Relaxed structures: NbAl2Co

In NbAl2Co, the spins of the Co atoms were started parallel, alternating in sign from one plane of Co to the next, or absent. Indices refer to the conventional cell of the ordered crystal (I4/mmm). The atoms, the lattice and the sizes of the moments relaxed in each state.

NbAl2Co (I4/mmm), spins alternating (001) planes, relaxed in PBEsol (VASP):
{"group": "I4/mmm", "cell": {"a": 3.8, "c": 7.931}, "sites": [["Al", "4d", 0, 0.5, 0.25], ["Co", "2b", 0, 0, 0.5], ["Nb", "2a", 0, 0, 0]]}

NbAl2Co (started in I4/mmm), spins alternating (110) planes, relaxed in PBEsol (VASP):
{"group": "Fmmm", "cell": {"a": 5.386, "b": 5.416, "c": 7.884}, "sites": [["Al", "8f", 0.25, 0.25, 0.25], ["Co", "4b", 0, 0, 0.5], ["Nb", "4a", 0, 0, 0]]}

NbAl2Co (I4/mmm), no spin, relaxed in PBEsol (VASP):
{"group": "I4/mmm", "cell": {"a": 3.799, "c": 7.908}, "sites": [["Al", "4d", 0, 0.5, 0.25], ["Co", "2b", 0, 0, 0.5], ["Nb", "2a", 0, 0, 0]]}
